Re6CoNi (P-6m2)

This crystal was built from Mn3Co (P-6m2) by making a 1 + 1 superlattice of Co and Ni (0001) planes, then replacing Mn by Cu, then replacing Cu by Re.

Method
r2SCAN: meta-GGA DFT (VASP), gave the structure
PBEsol: plane-wave DFT (VASP), relaxed for itself
MACE-MPA-0: machine-learned potential, relaxed for itself

Computing times, on virtual CPUs of a shared Intel Xeon server
Method | k-points | One run
r2SCAN (VASP) | 17×17×2 | not given
PBEsol (VASP) | 17×17×2 | not given
MGGAC (VASP) | 17×17×2 | not given
SCAN (GPAW) | 17×17×2 | 44 min on 8 CPUs
MACE-MPA-0 | n/a | under 1 s on 1 CPU
One run is the wall time to compute the 8-atom cell from scratch, at fixed geometry with those k-points, plus any analysis of its bands, orbitals and charges, which differs between methods.

The properties listed below are for a state with no moment on Co or Ni. Optical values are for the mean permittivity over polarisations, from direct transitions, broadened by 0.1 eV or more, and lack excitons, local fields and phonons. They have a k-mesh of their own (26×26×4), which can leave them a few per cent off. Free electrons have Gaussian fillings of 0.2 eV here, and an assumed damping of 0.1 eV. In tests on known metals, the reflectance of orange or red light was typically 5 points off, but up to 30 in coloured ones such as copper and gold. In tests on known crystals, the index and extinction at 193 nm were typically 0.1 off, and at times 0.6. The density of states is a broadened average over interpolated bands, and can be 20% or more from the value at the Fermi level itself.

Structure
The crystal is hexagonal (P-6m2). Its primitive cell in POSCAR format:
Re6CoNi
1.0
2.7237 0 0
-1.3618 2.3588 0
0 0 17.1056
Re Ni Co
6 1 1
Direct
0 0 0.0005
0 0 0.4995
0.3333 0.6667 0.1286
0.3333 0.6667 0.6323
0.3333 0.6667 0.3714
0.3333 0.6667 0.8677
0 0 0.25
0 0 0.75

Properties
Property | r2SCAN | PBEsol | MACE-MPA-0
Formation energy (eV/atom) | 0.100 | 0.052 | 0.046
Volume per atom (Å³) | 13.74 | 13.60 | 14.07
Reflectance at 589 nm (%) | 65.4 | 65.6 | n/a
Refractive index at 589 nm | 3.46 | 3.37 | n/a
Extinction coefficient at 193 nm | 2.95 | 2.94 | n/a
Bulk modulus (GPa) | n/a | n/a | 328
Density of states at E_F (states/eV per atom) | 0.79 | 0.81 | n/a

It has no band gap in r2SCAN. In GPAW, PBEsol gives a refractive index at 589 nm of 3.00 (while in VASP it gives 3.37) and an extinction coefficient at 193 nm of 2.61 (while in VASP it gives 2.94).

Stability
At 0 K, MACE-MPA-0 finds no imaginary vibration at the zone centre. In r2SCAN it is unstable against its elements.